Relaxed structures: Mg2AgGeTe4

One point defect at a time was put into Mg2AgGeTe4: Ge vacancy; Ag vacancy; Mg interstitial. The perfect cell has 32 atoms. Its lattice was held, and the atoms relaxed.

Mg2AgGeTe4 (I-42m), relaxed in r2SCAN:
{"group": "I-42m", "cell": {"a": 6.516, "c": 12.559}, "sites": [["Ag", "2a", 0, 0, 0], ["Ge", "2b", 0, 0, 0.5], ["Mg", "4d", 0, 0.5, 0.25], ["Te", "8i", 0.2478, 0.2478, 0.6236]]}

Mg2AgGeTe4 (I-42m), relaxed in PBEsol:
{"group": "I-42m", "cell": {"a": 6.449, "c": 12.534}, "sites": [["Ag", "2a", 0, 0, 0], ["Ge", "2b", 0, 0, 0.5], ["Mg", "4d", 0, 0.5, 0.25], ["Te", "8i", 0.2499, 0.2499, 0.1221]]}

Mg2AgGeTe4 (I-42m), relaxed in r2SCAN+D3(BJ):
{"group": "I-42m", "cell": {"a": 6.483, "c": 12.458}, "sites": [["Ag", "2a", 0, 0, 0], ["Ge", "2b", 0, 0, 0.5], ["Mg", "4d", 0, 0.5, 0.25], ["Te", "8i", 0.2481, 0.2481, 0.6238]]}

A neutral Ge vacancy in Mg2AgGeTe4 (I-42m), 32-atom cell, relaxed in r2SCAN:
{"group": "I-4m2", "cell": {"a": 9.215, "c": 25.117}, "sites": [["Ag", "4e", 0, 0, 0.2606], ["Ag", "4f", 0, 0.5, 0.5508], ["Ge", "2a", 0, 0, 0], ["Ge", "2c", 0, 0.5, 0.25], ["Ge", "2d", 0, 0.5, 0.75], ["Mg", "16j", 0.239, 0.2599, 0.8787], ["Te", "8i", 0, 0.2129, 0.5619], ["Te", "8i", 0, 0.2358, 0.0585], ["Te", "8i", 0, 0.2556, 0.8054], ["Te", "8i", 0, 0.2711, 0.3142]]}

A neutral Ge vacancy in Mg2AgGeTe4 (I-42m), 32-atom cell, relaxed in PBEsol:
{"group": "I-4m2", "cell": {"a": 9.12, "c": 25.067}, "sites": [["Ag", "4e", 0, 0, 0.2593], ["Ag", "4f", 0, 0.5, 0.5267], ["Ge", "2a", 0, 0, 0], ["Ge", "2c", 0, 0.5, 0.25], ["Ge", "2d", 0, 0.5, 0.75], ["Mg", "16j", 0.2374, 0.2617, 0.6203], ["Te", "8i", 0, 0.2159, 0.5575], ["Te", "8i", 0, 0.2431, 0.0566], ["Te", "8i", 0, 0.2503, 0.8061], ["Te", "8i", 0, 0.2663, 0.3145]]}

A neutral Ge vacancy in Mg2AgGeTe4 (I-42m), 32-atom cell, relaxed in r2SCAN+D3(BJ):
{"group": "I-4m2", "cell": {"a": 9.169, "c": 24.917}, "sites": [["Ag", "4e", 0, 0, 0.2605], ["Ag", "4f", 0, 0.5, 0.5466], ["Ge", "2a", 0, 0, 0], ["Ge", "2c", 0, 0.5, 0.25], ["Ge", "2d", 0, 0.5, 0.75], ["Mg", "16j", 0.2391, 0.2608, 0.8792], ["Te", "8i", 0, 0.2121, 0.5605], ["Te", "8i", 0, 0.2375, 0.0582], ["Te", "8i", 0, 0.2551, 0.8058], ["Te", "8i", 0, 0.2706, 0.3146]]}

A neutral Ag vacancy in Mg2AgGeTe4 (I-42m), 32-atom cell, relaxed in r2SCAN:
{"group": "I-4m2", "cell": {"a": 9.215, "c": 25.117}, "sites": [["Ag", "2b", 0, 0, 0.5], ["Ag", "2c", 0, 0.5, 0.25], ["Ag", "2d", 0, 0.5, 0.75], ["Ge", "4e", 0, 0, 0.2516], ["Ge", "4f", 0, 0.5, 0.002], ["Mg", "16j", 0.2413, 0.2494, 0.1219], ["Te", "8i", 0, 0.2469, 0.8144], ["Te", "8i", 0, 0.2507, 0.0524], ["Te", "8i", 0, 0.252, 0.3159], ["Te", "8i", 0, 0.2624, 0.5593]]}

A neutral Ag vacancy in Mg2AgGeTe4 (I-42m), 32-atom cell, relaxed in PBEsol:
{"group": "I-4m2", "cell": {"a": 9.12, "c": 25.067}, "sites": [["Ag", "2b", 0, 0, 0.5], ["Ag", "2c", 0, 0.5, 0.25], ["Ag", "2d", 0, 0.5, 0.75], ["Ge", "4e", 0, 0, 0.2522], ["Ge", "4f", 0, 0.5, 0.002], ["Mg", "16j", 0.2396, 0.2486, 0.1218], ["Te", "8i", 0, 0.2424, 0.0515], ["Te", "8i", 0, 0.2475, 0.8121], ["Te", "8i", 0, 0.2537, 0.3142], ["Te", "8i", 0, 0.2578, 0.5598]]}

A neutral Ag vacancy in Mg2AgGeTe4 (I-42m), 32-atom cell, relaxed in r2SCAN+D3(BJ):
{"group": "I-4m2", "cell": {"a": 9.169, "c": 24.917}, "sites": [["Ag", "2b", 0, 0, 0.5], ["Ag", "2c", 0, 0.5, 0.25], ["Ag", "2d", 0, 0.5, 0.75], ["Ge", "4e", 0, 0, 0.2522], ["Ge", "4f", 0, 0.5, 0.0017], ["Mg", "16j", 0.2402, 0.2488, 0.1216], ["Te", "8i", 0, 0.2471, 0.8144], ["Te", "8i", 0, 0.2487, 0.0514], ["Te", "8i", 0, 0.2537, 0.3166], ["Te", "8i", 0, 0.2619, 0.5596]]}

A neutral Mg interstitial in Mg2AgGeTe4 (I-42m), 32-atom cell, relaxed in r2SCAN:
33
Lattice="6.5158 -6.5158 0 -6.5158 -6.5158 0 6.5158 0 -12.5586" pbc="T T T"
Ag 0.001 -6.517 -12.463
Te 4.907 -8.222 -11.106
Te 8.222 -4.907 -11.106
Te 1.641 -4.81 -11.017
Te 4.81 -1.641 -11.017
Mg 3.285 -6.551 -9.572
Mg 6.551 -3.285 -9.572
Mg 6.535 -9.692 -9.4
Mg 9.692 -6.535 -9.4
Te 1.554 -8.069 -8.058
Te 4.925 -4.925 -8.054
Te 4.996 -11.512 -7.908
Te 8.088 -8.088 -7.748
Ag 3.196 -9.712 -6.714
Ag 3.34 -3.34 -6.368
Ge 6.448 -6.448 -6.288
Mg 0.1 -6.616 -6.212
Ge -1.896 -4.62 -4.893
Te 1.879 -11.495 -4.737
Te 4.979 -8.395 -4.737
Te -1.515 -8.296 -4.717
Te 1.78 -5.001 -4.717
Mg 0.154 -9.851 -3.172
Mg 3.335 -6.67 -3.172
Mg -3.143 -6.788 -3.073
Mg 0.272 -3.373 -3.073
Te 5.037 -5.037 -1.69
Te -1.592 -4.924 -1.589
Te 1.724 -8.24 -1.528
Te 1.679 -1.679 -1.408
Ge 3.392 -3.392 -0.104
Ag 0.055 -6.571 -0.042
Ge -3.212 -3.304 -0.007

A neutral Mg interstitial in Mg2AgGeTe4 (I-42m), 32-atom cell, relaxed in PBEsol:
33
Lattice="6.449 -6.449 0 -6.449 -6.449 0 6.449 0 -12.5335" pbc="T T T"
Ag 6.401 -12.85 -12.436
Te 4.884 -8.11 -11.114
Te 8.11 -4.884 -11.114
Te 1.591 -4.761 -11
Te 4.761 -1.591 -11
Mg 3.247 -6.477 -9.565
Mg 6.477 -3.247 -9.565
Mg 6.463 -9.577 -9.36
Mg 9.577 -6.463 -9.36
Te 1.612 -8.061 -8.03
Te 4.842 -4.842 -8.027
Te 4.957 -11.406 -7.88
Te 8.003 -8.003 -7.69
Ag 3.21 -9.659 -6.616
Ag 3.29 -3.29 -6.364
Mg 0.141 -6.59 -6.251
Ge 6.36 -6.36 -6.253
Ge -1.781 -4.668 -4.833
Te 1.867 -11.391 -4.741
Te 4.942 -8.316 -4.741
Te -1.522 -8.209 -4.741
Te 1.76 -4.927 -4.741
Mg 0.163 -9.744 -3.188
Mg 3.295 -6.612 -3.188
Mg -3.146 -6.746 -3.058
Mg 0.297 -3.303 -3.058
Te 4.957 -4.957 -1.683
Te -1.566 -4.883 -1.63
Te 1.693 -8.142 -1.523
Te 1.633 -1.633 -1.333
Ag 0.041 -6.49 -0.092
Ge 3.35 -3.35 -0.083
Ge -3.175 -3.274 -0.013

A neutral Mg interstitial in Mg2AgGeTe4 (I-42m), 32-atom cell, relaxed in r2SCAN+D3(BJ):
33
Lattice="6.4834 -6.4834 0 -6.4834 -6.4834 0 6.4834 0 -12.4585" pbc="T T T"
Ag -0.01 -6.473 -12.338
Te 4.882 -8.186 -11.018
Te 8.186 -4.882 -11.018
Te 1.63 -4.771 -10.92
Te 4.771 -1.63 -10.92
Mg 3.264 -6.524 -9.507
Mg 6.524 -3.264 -9.507
Mg 6.502 -9.63 -9.311
Mg 9.63 -6.502 -9.311
Te 1.549 -8.033 -7.995
Te 4.884 -4.884 -8.011
Te 4.988 -11.471 -7.857
Te 8.028 -8.028 -7.661
Ag 3.194 -9.677 -6.675
Ag 3.314 -3.314 -6.328
Mg 0.107 -6.59 -6.157
Ge 6.384 -6.384 -6.219
Ge -1.86 -4.624 -4.85
Te 1.887 -11.436 -4.699
Te 4.952 -8.37 -4.699
Te -1.51 -8.261 -4.678
Te 1.778 -4.974 -4.678
Mg 0.168 -9.806 -3.157
Mg 3.322 -6.651 -3.157
Mg -3.136 -6.762 -3.042
Mg 0.279 -3.348 -3.042
Te 5.034 -5.034 -1.706
Te -1.582 -4.901 -1.578
Te 1.711 -8.194 -1.517
Te 1.659 -1.659 -1.379
Ge 3.385 -3.385 -0.124
Ag 0.052 -6.535 -0.035
Ge -3.198 -3.285 -0.011
